Computed properties of Ta6MoRh (Cmmm)

Ta6MoRh was derived from V6MoRh (Cmmm) by replacing V by Ta.

Our DFT code relaxed the cell in r2SCAN, with our DFT code's soft PAW datasets, plane waves to 500 eV, Gaussian smearing of 0.1 eV. A copy was also relaxed with the hybrid HSE06 (our DFT code) and PBEsol (our DFT code).

Computing times, on virtual CPUs of a shared AMD EPYC server
Method | k-points | One run
r2SCAN (our DFT code) | 7×7×8 | 77 s on 1 CPU
PBEsol (our DFT code) | 7×7×8 | 43 s on 1 CPU
r2SCAN-L (VASP) | 7×7×8 | not given
r2SCAN+SOC (our DFT code) | 7×7×8 | 1.8 min on 2 CPUs
HSE06 (our DFT code) | 6×6×7 | 49 s on 6 CPUs
HISS (our DFT code) | 6×6×7 | 57 s on 6 CPUs
One run is the wall time to compute the 8-atom cell from scratch, at fixed geometry with those k-points, plus any analysis of its bands, orbitals and charges, which differs between methods.

The resistivity is only the part that phonons cause in a perfect, ordered crystal, by the Boltzmann equation with harmonic phonons and no thermal expansion. In tests, half of 74 compounds measured 1.1 to 2 times r2SCAN's value, or 1.2 to 2.1 times PBEsol's, in part from their defects. A quarter measured more, carbides often several times as much, and a few about a third less than was computed. Spin-orbit coupling is left out, and can matter with Ta: in tests with Ta, W, Re, Ir and Pt, leaving it out put the resistivity 4 to 36% low. The mean over directions is the inverse of the mean conductivity, and is near a polycrystal's value. HSE06 tends to make a metal's bands too wide and its moments too large, so a GGA is often nearer to measurement.

The crystal is orthorhombic (Cmmm). Its primitive cell in POSCAR format:
Ta6MoRh
1.0
3.2293 -4.618 0
3.2293 4.618 0
0 0 4.5568
Ta Mo Rh
6 1 1
Direct
0 0.5 0
0.5 0 0
0.2447 0.2447 0.5
0.7553 0.7553 0.5
0.7496 0.2504 0.5
0.2504 0.7496 0.5
0 0 0
0.5 0.5 0

Property | r2SCAN | HSE06 | PBEsol
Formation energy (eV/atom) | −0.198 | −0.239 | −0.189
Volume per atom (Å³) | 16.99 | 16.95 | 16.68
Resistivity from phonons at 300 K (mean over directions), in μΩ cm | 16.0 | n/a | 13.2
Bulk modulus (GPa) | n/a | 227 | 230

It has no band gap in r2SCAN, and the states at the Fermi level are mainly Ta d. It has none in HSE06 or HISS either. The machine-learned potential PET-MAD-S 1.6 disagrees on the bulk modulus, giving 167 GPa.

At 0 K, r2SCAN finds no imaginary vibration in a supercell of 96 atoms.